Relaxed structures: Zr2Ni

Biaxial strain was applied to Zr2Ni in the (100) plane. Positive strain is tensile. The atoms and the rest of the lattice relaxed, so that the only stress is the imposed one.

Zr2Ni (I4/mcm), -1.5% biaxial strain in the (100) plane, relaxed in r2SCAN (VASP):
{"group": "Ibam", "cell": {"a": 6.372, "b": 6.602, "c": 5.166}, "sites": [["Ni", "4a", 0, 0, 0.25], ["Zr", "8j", 0.1641, 0.3372, 0.5]]}

Zr2Ni (I4/mcm), -1.5% biaxial strain in the (100) plane, relaxed in PBEsol (VASP):
{"group": "Ibam", "cell": {"a": 6.325, "b": 6.546, "c": 5.073}, "sites": [["Ni", "4a", 0, 0, 0.25], ["Zr", "8j", 0.1625, 0.3376, 0.5]]}

Zr2Ni (I4/mcm), +1.5% biaxial strain in the (100) plane, relaxed in r2SCAN (VASP):
{"group": "Ibam", "cell": {"a": 6.343, "b": 6.566, "c": 5.323}, "sites": [["Ni", "4a", 0, 0, 0.25], ["Zr", "8j", 0.1656, 0.3358, 0]]}

Zr2Ni (I4/mcm), +1.5% biaxial strain in the (100) plane, relaxed in PBEsol (VASP):
{"group": "Ibam", "cell": {"a": 6.303, "b": 6.517, "c": 5.228}, "sites": [["Ni", "4a", 0, 0, 0.25], ["Zr", "8j", 0.1638, 0.3363, 0]]}

Zr2Ni (I4/mcm), +3% biaxial strain in the (100) plane, relaxed in r2SCAN (VASP):
{"group": "Ibam", "cell": {"a": 6.223, "b": 6.663, "c": 5.402}, "sites": [["Ni", "4a", 0, 0, 0.25], ["Zr", "8j", 0.1667, 0.3357, 0]]}

Zr2Ni (I4/mcm), +3% biaxial strain in the (100) plane, relaxed in PBEsol (VASP):
{"group": "Ibam", "cell": {"a": 6.186, "b": 6.614, "c": 5.305}, "sites": [["Ni", "4a", 0, 0, 0.25], ["Zr", "8j", 0.1644, 0.3358, 0]]}

Zr2Ni (I4/mcm), +3% biaxial strain in the (100) plane, other dimensions held, relaxed in r2SCAN (VASP):
{"group": "Ibam", "cell": {"a": 6.469, "b": 6.663, "c": 5.402}, "sites": [["Ni", "4a", 0, 0, 0.25], ["Zr", "8j", 0.167, 0.3352, 0]]}

Zr2Ni (I4/mcm), +3% biaxial strain in the (100) plane, other dimensions held, relaxed in PBEsol (VASP):
{"group": "Ibam", "cell": {"a": 6.421, "b": 6.614, "c": 5.305}, "sites": [["Ni", "4a", 0, 0, 0.25], ["Zr", "8j", 0.165, 0.3357, 0]]}
